Trigonal YSbTeSe from first principles

This crystal was built from YBiTeSe (R3m; itself made from BiSe by substitution) by replacing Bi by Sb.

GPAW relaxed the cell in PBEsol, with GPAW's PBE PAW data sets, plane waves to 550 eV, Gaussian smearing of 0.1 eV. A copy was also relaxed with the machine-learned potential SevenNet-l3i5 and PBE (VASP).

Computing times, on virtual CPUs of a shared server
Method | k-points | One run
PBEsol (GPAW) | 11×11×11 | 2.5 min on 6 CPUs
PBE (VASP) | 11×11×11 | not given
r2SCAN+rVV10 (VASP) | 11×11×11 | not given
SevenNet-l3i5 | n/a | under 1 s on 1 CPU
One run is the wall time to compute the 4-atom cell from scratch, at fixed geometry with those k-points, plus any analysis of its bands, orbitals and charges, which differs between methods.

A machine-learned potential finds that this structure, once disturbed, distorts and gains at least 204 meV per atom. The density of states is a broadened average over interpolated bands, and can be 20% or more from the value at the Fermi level itself. The Fermi velocity is from interpolated bands, which at times puts it 10 to 20% too low.

data_YSbTeSe
_symmetry_space_group_name_H-M 'R3m'
_symmetry_Int_Tables_number 160
_cell_length_a 4.502
_cell_length_b 4.502
_cell_length_c 19.382
_cell_angle_alpha 90
_cell_angle_beta 90
_cell_angle_gamma 120
loop_
_atom_site_label
_atom_site_fract_x
_atom_site_fract_y
_atom_site_fract_z
Se1 0 0 0.2568
Y1 0 0 0.511
Te1 0 0 0.7579
Sb1 0 0 0.9743

At 0 K, SevenNet-l3i5 finds it unstable against strain.

Formation energy (eV/atom): PBEsol gives −0.667, SevenNet-l3i5 gives −0.746, PBE gives −0.653
Volume per atom (Å³): PBEsol gives 28.35, SevenNet-l3i5 gives 29.45, PBE gives 30.38
Density of states at E_F (states/eV per atom): PBEsol gives 0.49, PBE gives 0.46
Mean Fermi velocity (10⁵ m/s): PBEsol gives 4.4, PBE gives 4.0

It has no band gap in PBEsol.